Co5Cu3 (R-3m)

This crystal was built from Ni5Cu3 (R-3m) by replacing Ni by Co.

Structure relaxed by PBEsol in the program VASP. Also run on that structure: MVS (VASP). Relaxed separately: the machine-learned potential SevenNet-0.

Computing times, on virtual CPUs of a shared Intel Xeon server
Method | k-points | One run
PBEsol (VASP) | 9×9×9 | not given
MVS (VASP) | 9×9×9 | not given
r2SCAN (GPAW) | 9×9×9 | 14 min on 8 CPUs
SevenNet-0 | n/a | under 1 s on 1 CPU
PBEsol+DMFT (w2dynamics) | 10×10×10 | not given
One run is the wall time to compute the 8-atom cell from scratch, at fixed geometry with those k-points, plus any analysis of its bands, orbitals and charges, which differs between methods. DMFT's k-points and times are for primitive cells, which can have fewer atoms, and one run covers its bands and all the iterations of its loop.

The anisotropy is the energy with the spins across an axis, as a mean over such directions, less that with them along it. Here that axis is the crystal's main axis of symmetry. It is the spin-orbit part alone, with no dipolar or shape energy, for a perfectly ordered crystal at 0 K, from the magnetic force theorem on a finer k-mesh than the one listed (in the first method, 16×16×16). In tests on 17 metals, PBEsol gave the measured sign for 16, but came within a factor of two for only 10. MVS is the meta-GGA “made very simple”, a forerunner of SCAN. The spins were started parallel, and another order may lie lower.

The crystal is trigonal (R-3m). Its primitive cell in extended XYZ format, in Å:
8
Lattice="2.4707 1.4265 4.0626 -2.4707 1.4265 4.0626 0 -2.8529 4.0626" pbc="T T T"
Co 0 0 0
Co 0 0 6.094
Co 0 -1.426 2.031
Co 1.235 0.713 2.031
Co -1.235 0.713 2.031
Cu 0 1.426 4.063
Cu -1.235 -0.713 4.063
Cu 1.235 -0.713 4.063

Property | Method and value
Formation energy (eV/atom) | PBEsol gives 0.146, SevenNet-0 gives 0.134
Spin moment per atom (μB) | PBEsol gives 1.00, MVS gives 1.15
Volume per atom (Å³) | PBEsol gives 10.74, SevenNet-0 gives 11.39
Magnetocrystalline anisotropy (positive for an easy axis), in meV/atom | PBEsol gives −0.074
Magnetocrystalline anisotropy per volume (positive for an easy axis), in MJ/m³ | PBEsol gives −1.11

It has no band gap in PBEsol, and the states at the Fermi level are mainly Co d. Dynamical mean-field theory (PBEsol+DMFT in w2dynamics; U = 7.3 eV and J = 0.88 eV on Co d) describes the paramagnet at 600 K. Such results depend on U and J. The paramagnet is a metal whose quasiparticles are damped, so its mass enhancement is rough. It has a mass enhancement of 2.6 and unscreened d moments of up to 1.0 μB.

At 0 K, SevenNet-0 finds no imaginary vibration in a supercell of 64 atoms. In PBEsol it is unstable against its elements.